Relaxed structures: NbWMo2Se8

A uniaxial stress strained NbWMo2Se8 along [1-100]. Positive strain is tensile. The atoms and the rest of the lattice relaxed, so that the only stress is the imposed one.

NbWMo2Se8 (P-6m2), -1.5% uniaxial strain along [1-100], relaxed in r2SCAN+rVV10 (VASP):
{"group": "Amm2", "cell": {"a": 26.149, "b": 3.36, "c": 5.712}, "sites": [["Mo", "4c", 0.2502, 0, 0.3342], ["Nb", "2a", 0, 0, 0.6659], ["Se", "4c", 0.0654, 0, 0.3312], ["Se", "4c", 0.187, 0, 0.6687], ["Se", "4c", 0.3133, 0, 0.6687], ["Se", "4c", 0.4366, 0, 0.3313], ["W", "2b", 0.5, 0, 0.6658]]}

NbWMo2Se8 (P-6m2), -1.5% uniaxial strain along [1-100], relaxed in rev-vdW-DF2 (VASP):
{"group": "Amm2", "cell": {"a": 25.989, "b": 3.352, "c": 5.699}, "sites": [["Mo", "4c", 0.2499, 0, 0.3337], ["Nb", "2a", 0, 0, 0.6665], ["Se", "4c", 0.0666, 0, 0.3316], ["Se", "4c", 0.1857, 0, 0.6683], ["Se", "4c", 0.3142, 0, 0.6684], ["Se", "4c", 0.4354, 0, 0.3316], ["W", "2b", 0.5, 0, 0.6662]]}

NbWMo2Se8 (P-6m2), -0.75% uniaxial strain along [1-100], relaxed in r2SCAN+rVV10 (VASP):
{"group": "Amm2", "cell": {"a": 26.116, "b": 3.353, "c": 5.755}, "sites": [["Mo", "4c", 0.2502, 0, 0.3337], ["Nb", "2a", 0, 0, 0.6664], ["Se", "4c", 0.0654, 0, 0.3324], ["Se", "4c", 0.187, 0, 0.6676], ["Se", "4c", 0.3133, 0, 0.6676], ["Se", "4c", 0.4366, 0, 0.3324], ["W", "2b", 0.5, 0, 0.6663]]}

NbWMo2Se8 (P-6m2), -0.75% uniaxial strain along [1-100], relaxed in rev-vdW-DF2 (VASP):
{"group": "Amm2", "cell": {"a": 25.952, "b": 3.345, "c": 5.743}, "sites": [["Mo", "4c", 0.2499, 0, 0.3335], ["Nb", "2a", 0, 0, 0.6666], ["Se", "4c", 0.0665, 0, 0.3325], ["Se", "4c", 0.1857, 0, 0.6674], ["Se", "4c", 0.3142, 0, 0.6675], ["Se", "4c", 0.4354, 0, 0.3326], ["W", "2b", 0.5, 0, 0.6665]]}

NbWMo2Se8 (P-6m2), +0.75% uniaxial strain along [1-100], relaxed in r2SCAN+rVV10 (VASP):
{"group": "Amm2", "cell": {"a": 26.053, "b": 3.34, "c": 5.842}, "sites": [["Mo", "4c", 0.2502, 0, 0.6671], ["Nb", "2a", 0, 0, 0.333], ["Se", "4c", 0.0653, 0, 0.6656], ["Se", "4c", 0.1871, 0, 0.3343], ["Se", "4c", 0.3133, 0, 0.3343], ["Se", "4c", 0.4367, 0, 0.6656], ["W", "2b", 0.5, 0, 0.3329]]}

NbWMo2Se8 (P-6m2), +0.75% uniaxial strain along [1-100], relaxed in rev-vdW-DF2 (VASP):
{"group": "Amm2", "cell": {"a": 25.885, "b": 3.332, "c": 5.829}, "sites": [["Mo", "4c", 0.25, 0, 0.6672], ["Nb", "2a", 0, 0, 0.3329], ["Se", "4c", 0.0664, 0, 0.6655], ["Se", "4c", 0.1858, 0, 0.3345], ["Se", "4c", 0.3141, 0, 0.3345], ["Se", "4c", 0.4355, 0, 0.6655], ["W", "2b", 0.5, 0, 0.3329]]}

NbWMo2Se8 (P-6m2), +1.5% uniaxial strain along [1-100], relaxed in r2SCAN+rVV10 (VASP):
{"group": "Amm2", "cell": {"a": 26.021, "b": 3.334, "c": 5.886}, "sites": [["Mo", "4c", 0.2503, 0, 0.6674], ["Nb", "2a", 0, 0, 0.3328], ["Se", "4c", 0.0652, 0, 0.6647], ["Se", "4c", 0.1872, 0, 0.3351], ["Se", "4c", 0.3133, 0, 0.3352], ["Se", "4c", 0.4368, 0, 0.6649], ["W", "2b", 0.5, 0, 0.3326]]}

NbWMo2Se8 (P-6m2), +1.5% uniaxial strain along [1-100], relaxed in rev-vdW-DF2 (VASP):
{"group": "Amm2", "cell": {"a": 25.851, "b": 3.326, "c": 5.873}, "sites": [["Mo", "4c", 0.25, 0, 0.6673], ["Nb", "2a", 0, 0, 0.3328], ["Se", "4c", 0.0664, 0, 0.6647], ["Se", "4c", 0.1859, 0, 0.3352], ["Se", "4c", 0.3141, 0, 0.3352], ["Se", "4c", 0.4356, 0, 0.6648], ["W", "2b", 0.5, 0, 0.3327]]}

NbWMo2Se8 (P-6m2), +1.5% uniaxial strain along [1-100], other dimensions held, relaxed in r2SCAN+rVV10 (VASP):
{"group": "Amm2", "cell": {"a": 26.099, "b": 3.348, "c": 5.886}, "sites": [["Mo", "4c", 0.2503, 0, 0.6673], ["Nb", "2a", 0, 0, 0.3326], ["Se", "4c", 0.065, 0, 0.6648], ["Se", "4c", 0.1875, 0, 0.3348], ["Se", "4c", 0.313, 0, 0.3348], ["Se", "4c", 0.437, 0, 0.6654], ["W", "2b", 0.5, 0, 0.3329]]}

NbWMo2Se8 (P-6m2), +1.5% uniaxial strain along [1-100], other dimensions held, relaxed in rev-vdW-DF2 (VASP):
{"group": "Amm2", "cell": {"a": 25.86, "b": 3.341, "c": 5.873}, "sites": [["Mo", "4c", 0.25, 0, 0.6672], ["Nb", "2a", 0, 0, 0.3329], ["Se", "4c", 0.0663, 0, 0.6651], ["Se", "4c", 0.186, 0, 0.3348], ["Se", "4c", 0.314, 0, 0.3349], ["Se", "4c", 0.4357, 0, 0.6651], ["W", "2b", 0.5, 0, 0.3328]]}
